Relaxed structures: Pb7S3Se4

One point defect at a time was put into Pb7S3Se4: S vacancy (site 2 of 2); Se-on-S antisite (site 2 of 2); S-on-Se antisite (site 2 of 2). The perfect cell has 42 atoms. Its lattice was held, and the atoms relaxed.

Pb7S3Se4 (C2/m), relaxed in HSE06:
{"group": "C2/m", "cell": {"a": 7.448, "b": 4.301, "c": 24.727, "beta": 95.77}, "sites": [["Pb", "2a", 0, 0, 0], ["Pb", "4i", 0.0719, 0.5, 0.7157], ["Pb", "4i", 0.1439, 0, 0.4316], ["Pb", "4i", 0.2123, 0.5, 0.137], ["S", "2d", 0, 0.5, 0.5], ["S", "4i", 0.1438, 0.5, 0.9314], ["Se", "4i", 0.0702, 0, 0.2108], ["Se", "4i", 0.214, 0, 0.6421]]}

A neutral S vacancy (site 2 of 2) in Pb7S3Se4 (C2/m), 42-atom cell, relaxed in HSE06:
41
Lattice="6.4503 -3.7241 -0.0007 6.4513 3.7258 -0.0004 -2.1522 1.2426 24.6018" pbc="T T T"
Pb 0.023 -0.013 0.066
Pb 4.274 -0.015 0.064
Pb 8.601 0.032 0.064
S 6.45 -1.243 1.672
S 4.303 2.485 1.673
Pb 4.278 -2.47 3.319
Pb 2.149 1.215 3.319
Pb 6.473 1.257 3.319
Se -0.006 0.003 5.099
Se 4.306 0.004 5.101
Se 8.601 -0.005 5.101
Pb 2.151 -1.242 6.917
Pb 6.45 -1.239 6.977
Pb 4.299 2.484 6.978
Se 4.304 -2.485 8.754
Se 2.151 1.249 8.755
Se 6.445 1.238 8.754
Pb -0.005 0.003 10.604
Pb 4.304 0.003 10.603
Pb 8.6 -0.003 10.603
S 2.148 -1.24 12.282
S 6.45 -1.242 12.275
S 4.302 2.485 12.275
Pb 4.298 -2.481 13.993
Pb 2.146 1.237 13.993
Pb 6.453 1.249 13.993
Se 0 0 15.8
Se 4.299 0.001 15.805
Se 8.6 0.002 15.804
Pb 2.152 -1.242 17.641
Pb 6.448 -1.236 17.641
Pb 4.296 2.484 17.641
Se 4.295 -2.48 19.45
Se 2.155 1.246 19.452
Se 6.45 1.237 19.452
Pb -0.003 0.002 21.3
Pb 4.299 0.003 21.281
Pb 8.598 0.001 21.28
S 2.151 -1.242 22.979
S 6.451 -1.235 22.976
S 4.296 2.481 22.976

A neutral S vacancy (site 2 of 2) in Pb7S3Se4 (C2/m), 42-atom cell, relaxed in PBEsol:
41
Lattice="6.3786 -3.6827 -0.0033 6.3819 3.6885 -0.0016 -2.1355 1.233 24.2916" pbc="T T T"
Pb 0.022 -0.013 0.072
Pb 4.223 -0.014 0.07
Pb 8.505 0.038 0.068
S 6.378 -1.229 1.655
S 4.257 2.463 1.657
Pb 4.22 -2.436 3.254
Pb 2.127 1.187 3.256
Pb 6.418 1.253 3.254
Se -0.019 0.011 5.021
Se 4.268 0.014 5.026
Se 8.504 -0.015 5.025
Pb 2.127 -1.228 6.825
Pb 6.377 -1.223 6.877
Pb 4.251 2.46 6.879
Se 4.247 -2.452 8.639
Se 2.124 1.231 8.642
Se 6.378 1.233 8.641
Pb -0.006 0.004 10.468
Pb 4.253 0.008 10.467
Pb 8.502 0.001 10.466
S 2.121 -1.225 12.124
S 6.375 -1.224 12.12
S 4.251 2.462 12.122
Pb 4.246 -2.452 13.804
Pb 2.119 1.228 13.806
Pb 6.378 1.239 13.805
Se -0.005 0.003 15.606
Se 4.248 0.005 15.605
Se 8.502 0.008 15.603
Pb 2.121 -1.225 17.416
Pb 6.374 -1.217 17.412
Pb 4.244 2.459 17.413
Se 4.251 -2.454 19.218
Se 2.117 1.232 19.22
Se 6.373 1.239 19.218
Pb -0.012 0.007 21.038
Pb 4.245 0.007 21.014
Pb 8.498 0.009 21.013
S 2.136 -1.233 22.71
S 6.375 -1.197 22.701
S 4.227 2.449 22.703

A neutral S vacancy (site 2 of 2) in Pb7S3Se4 (C2/m), 42-atom cell, relaxed in r2SCAN:
41
Lattice="6.4586 -3.7289 0.0021 6.459 3.7296 0.001 -2.147 1.2396 24.6058" pbc="T T T"
Pb 0.027 -0.016 0.074
Pb 4.267 -0.019 0.074
Pb 8.609 0.044 0.075
S 6.458 -1.249 1.676
S 4.31 2.49 1.675
Pb 4.281 -2.471 3.311
Pb 2.155 1.203 3.308
Pb 6.495 1.262 3.309
Se -0.006 0.004 5.093
Se 4.318 0.007 5.101
Se 8.612 -0.013 5.102
Pb 2.159 -1.247 6.918
Pb 6.462 -1.243 6.973
Pb 4.307 2.484 6.972
Se 4.31 -2.489 8.756
Se 2.157 1.246 8.755
Se 6.458 1.239 8.756
Pb 0 0 10.603
Pb 4.312 0.002 10.604
Pb 8.614 -0.006 10.605
S 2.155 -1.244 12.285
S 6.462 -1.247 12.28
S 4.311 2.485 12.279
Pb 4.308 -2.487 13.996
Pb 2.154 1.236 13.995
Pb 6.465 1.247 13.996
Se 0.005 -0.003 15.805
Se 4.309 -0.003 15.81
Se 8.616 -0.001 15.811
Pb 2.158 -1.246 17.647
Pb 6.463 -1.241 17.648
Pb 4.306 2.482 17.647
Se 4.31 -2.489 19.462
Se 2.159 1.242 19.462
Se 6.463 1.239 19.463
Pb 0 0 21.306
Pb 4.309 -0.001 21.292
Pb 8.614 -0.002 21.293
S 2.166 -1.25 22.993
S 6.468 -1.231 22.988
S 4.301 2.472 22.987

A neutral Se-on-S antisite (site 2 of 2) in Pb7S3Se4 (C2/m), 42-atom cell, relaxed in HSE06:
42
Lattice="6.4503 -3.7241 -0.0007 6.4513 3.7258 -0.0004 -2.1522 1.2426 24.6018" pbc="T T T"
Se 2.15 -1.241 1.691
S 6.45 -1.241 1.685
S 4.301 2.484 1.686
Pb 4.34 -2.506 3.405
Pb 6.41 1.22 3.405
Pb 2.15 1.288 3.405
Se 0.015 -0.009 5.214
Se 4.285 -0.008 5.214
Se 8.601 0.019 5.213
Pb 2.149 -1.241 7.015
Pb 6.45 -1.24 7.019
Pb 4.3 2.484 7.02
Se 4.304 -2.485 8.822
Se 2.15 1.248 8.822
Se 6.446 1.24 8.822
Pb -0.001 0.001 10.63
Pb 4.3 0.001 10.63
Pb 8.6 0.001 10.63
S 2.149 -1.24 12.309
S 6.45 -1.241 12.304
S 4.3 2.485 12.305
Pb 4.299 -2.482 13.982
Pb 2.148 1.241 13.983
Pb 6.45 1.245 13.982
Se -0.001 0.001 15.788
Se 4.299 0.001 15.792
Se 8.6 0.002 15.791
Pb 2.149 -1.241 17.595
Pb 6.449 -1.239 17.595
Pb 4.299 2.484 17.595
Se 4.294 -2.479 19.399
Se 2.154 1.246 19.399
Se 6.449 1.238 19.399
Pb -0.002 0.001 21.224
Pb 4.299 0.001 21.2
Pb 8.599 0.002 21.2
S 6.449 -1.256 22.884
S 2.134 -1.232 22.884
S 4.313 2.493 22.884
Pb 4.258 -2.458 24.565
Pb 6.449 1.197 24.566
Pb 2.189 1.266 24.566

A neutral Se-on-S antisite (site 2 of 2) in Pb7S3Se4 (C2/m), 42-atom cell, relaxed in PBEsol:
42
Lattice="6.3786 -3.6827 -0.0033 6.3819 3.6885 -0.0016 -2.1355 1.233 24.2916" pbc="T T T"
Se 2.125 -1.227 1.665
S 6.379 -1.224 1.657
S 4.253 2.459 1.659
Pb 4.292 -2.478 3.354
Pb 6.337 1.208 3.353
Pb 2.125 1.279 3.355
Se 0.015 -0.009 5.145
Se 4.233 -0.007 5.143
Se 8.505 0.026 5.141
Pb 2.123 -1.226 6.932
Pb 6.377 -1.224 6.924
Pb 4.252 2.461 6.925
Se 4.254 -2.456 8.712
Se 2.124 1.237 8.713
Se 6.373 1.23 8.712
Pb -0.003 0.002 10.501
Pb 4.25 0.004 10.499
Pb 8.503 0.006 10.497
S 6.375 -1.223 12.148
S 4.25 2.462 12.149
S 2.121 -1.225 12.152
Pb 4.247 -2.452 13.8
Pb 2.121 1.232 13.801
Pb 6.375 1.235 13.8
Se -0.006 0.004 15.587
Se 4.247 0.005 15.588
Se 8.501 0.008 15.587
Pb 2.119 -1.224 17.373
Pb 6.373 -1.222 17.371
Pb 4.249 2.463 17.373
Se 4.241 -2.449 19.157
Se 2.125 1.236 19.158
Se 6.374 1.231 19.157
Pb 4.246 0.006 20.942
Pb 8.5 0.008 20.94
Pb -0.007 0.004 20.954
S 2.102 -1.214 22.597
S 6.371 -1.239 22.595
S 4.262 2.473 22.597
Pb 4.203 -2.426 24.251
Pb 6.371 1.191 24.251
Pb 2.158 1.258 24.252

A neutral Se-on-S antisite (site 2 of 2) in Pb7S3Se4 (C2/m), 42-atom cell, relaxed in r2SCAN:
42
Lattice="6.4586 -3.7289 0.0021 6.459 3.7296 0.001 -2.147 1.2396 24.6058" pbc="T T T"
Se 2.153 -1.243 1.69
S 6.459 -1.242 1.687
S 4.306 2.486 1.686
Pb 4.347 -2.509 3.406
Pb 6.419 1.22 3.406
Pb 2.154 1.289 3.405
Se 0.017 -0.01 5.214
Se 4.291 -0.009 5.215
Se 8.613 0.018 5.216
Pb 2.154 -1.244 7.018
Pb 6.46 -1.244 7.022
Pb 4.308 2.485 7.021
Se 4.312 -2.49 8.827
Se 2.156 1.247 8.826
Se 6.457 1.239 8.827
Pb 0.003 -0.001 10.633
Pb 4.309 -0.001 10.634
Pb 8.614 -0.001 10.635
S 2.155 -1.244 12.312
S 6.462 -1.245 12.31
S 4.309 2.485 12.309
Pb 4.309 -2.488 13.987
Pb 2.155 1.24 13.986
Pb 6.463 1.243 13.987
Se 0.004 -0.002 15.79
Se 4.309 -0.002 15.796
Se 8.615 -0.001 15.797
Pb 2.157 -1.245 17.6
Pb 6.463 -1.245 17.601
Pb 4.31 2.484 17.6
Se 4.306 -2.486 19.406
Se 2.163 1.243 19.405
Se 6.464 1.235 19.406
Pb 0.005 -0.003 21.227
Pb 4.311 -0.003 21.208
Pb 8.617 -0.003 21.209
S 6.464 -1.263 22.892
S 2.144 -1.238 22.891
S 4.326 2.492 22.891
Pb 4.271 -2.466 24.572
Pb 6.465 1.194 24.572
Pb 2.199 1.263 24.571

A neutral S-on-Se antisite (site 2 of 2) in Pb7S3Se4 (C2/m), 42-atom cell, relaxed in HSE06:
42
Lattice="6.4503 -3.7241 -0.0007 6.4513 3.7258 -0.0004 -2.1522 1.2426 24.6018" pbc="T T T"
Pb 0 0 0.002
Pb 4.3 0.001 0.033
Pb 8.601 0.001 0.033
S 2.17 -1.253 1.717
S 6.45 -1.218 1.717
S 4.281 2.473 1.717
Pb 4.34 -2.505 3.407
Pb 2.11 1.219 3.408
Pb 6.45 1.289 3.407
S -0.001 0 5.184
Se 4.3 0.001 5.187
Se 8.6 0.001 5.186
Pb 6.45 -1.287 6.958
Pb 2.109 -1.217 6.958
Pb 4.341 2.508 6.958
Se 4.282 -2.472 8.776
Se 6.45 1.223 8.776
Se 2.167 1.252 8.776
Pb -0.001 0.001 10.602
Pb 4.3 0.001 10.592
Pb 8.6 0.002 10.591
S 6.449 -1.25 12.283
S 2.141 -1.236 12.284
S 4.308 2.49 12.284
Pb 4.3 -2.483 13.971
Pb 2.148 1.242 13.972
Pb 6.45 1.245 13.971
Se -0.001 0 15.787
Se 4.299 0.002 15.793
Se 8.599 0.002 15.792
Pb 2.148 -1.24 17.606
Pb 6.451 -1.237 17.606
Pb 4.298 2.482 17.606
Se 4.298 -2.481 19.427
Se 2.149 1.243 19.418
Se 6.449 1.243 19.418
Pb -0.003 0.002 21.242
Pb 4.299 0 21.241
Pb 8.601 0.003 21.241
S 2.16 -1.247 22.929
S 6.437 -1.247 22.929
S 4.299 2.499 22.93

A neutral S-on-Se antisite (site 2 of 2) in Pb7S3Se4 (C2/m), 42-atom cell, relaxed in PBEsol:
42
Lattice="6.3786 -3.6827 -0.0033 6.3819 3.6885 -0.0016 -2.1355 1.233 24.2916" pbc="T T T"
Pb 0 0 0.015
Pb 4.254 0.002 0.027
Pb 8.507 0.004 0.025
S 2.143 -1.237 1.692
S 6.379 -1.204 1.69
S 4.235 2.449 1.692
Pb 4.29 -2.477 3.355
Pb 2.085 1.208 3.357
Pb 6.379 1.279 3.356
S -0.003 0.002 5.112
Se 4.251 0.003 5.115
Se 8.505 0.006 5.114
Pb 6.376 -1.273 6.863
Pb 2.081 -1.201 6.864
Pb 4.294 2.485 6.864
Se 4.23 -2.442 8.664
Se 2.143 1.242 8.665
Se 6.377 1.212 8.664
Pb -0.004 0.002 10.462
Pb 4.25 0.004 10.463
Pb 8.503 0.006 10.462
S 2.115 -1.221 12.127
S 6.375 -1.231 12.125
S 4.257 2.466 12.127
Pb 4.247 -2.452 13.788
Pb 2.122 1.233 13.789
Pb 6.375 1.235 13.788
Se -0.006 0.003 15.587
Se 4.247 0.006 15.589
Se 8.501 0.007 15.587
Pb 2.12 -1.224 17.385
Pb 6.374 -1.221 17.383
Pb 4.248 2.462 17.385
Se 4.245 -2.451 19.183
Se 2.121 1.234 19.18
Se 6.374 1.235 19.178
Pb -0.006 0.004 20.983
Pb 4.247 0.006 20.981
Pb 8.5 0.008 20.98
S 2.126 -1.227 22.644
S 6.364 -1.226 22.643
S 4.247 2.473 22.644

A neutral S-on-Se antisite (site 2 of 2) in Pb7S3Se4 (C2/m), 42-atom cell, relaxed in r2SCAN:
42
Lattice="6.4586 -3.7289 0.0021 6.459 3.7296 0.001 -2.147 1.2396 24.6058" pbc="T T T"
Pb 0 0 0.007
Pb 4.306 0 0.033
Pb 8.612 0 0.034
S 2.172 -1.254 1.717
S 6.459 -1.22 1.718
S 4.287 2.475 1.717
Pb 4.346 -2.509 3.408
Pb 2.114 1.22 3.407
Pb 6.459 1.289 3.408
S 0.001 -0.001 5.183
Se 4.307 -0.001 5.187
Se 8.613 0 5.188
Pb 6.46 -1.291 6.96
Pb 2.114 -1.22 6.959
Pb 4.348 2.509 6.959
Se 4.291 -2.477 8.78
Se 6.461 1.222 8.78
Se 2.172 1.252 8.779
Pb 0.003 -0.001 10.602
Pb 4.308 -0.001 10.596
Pb 8.614 -0.001 10.597
S 6.461 -1.254 12.288
S 2.148 -1.24 12.287
S 4.317 2.49 12.287
Pb 4.31 -2.488 13.975
Pb 2.156 1.241 13.974
Pb 6.462 1.242 13.976
Se 0.004 -0.002 15.79
Se 4.31 -0.001 15.796
Se 8.615 -0.002 15.797
Pb 2.157 -1.245 17.612
Pb 6.464 -1.243 17.613
Pb 4.309 2.482 17.612
Se 4.31 -2.488 19.434
Se 2.158 1.241 19.425
Se 6.464 1.24 19.426
Pb 0.005 -0.003 21.249
Pb 4.311 -0.003 21.249
Pb 8.618 -0.002 21.25
S 2.169 -1.252 22.937
S 6.454 -1.253 22.938
S 4.312 2.496 22.937
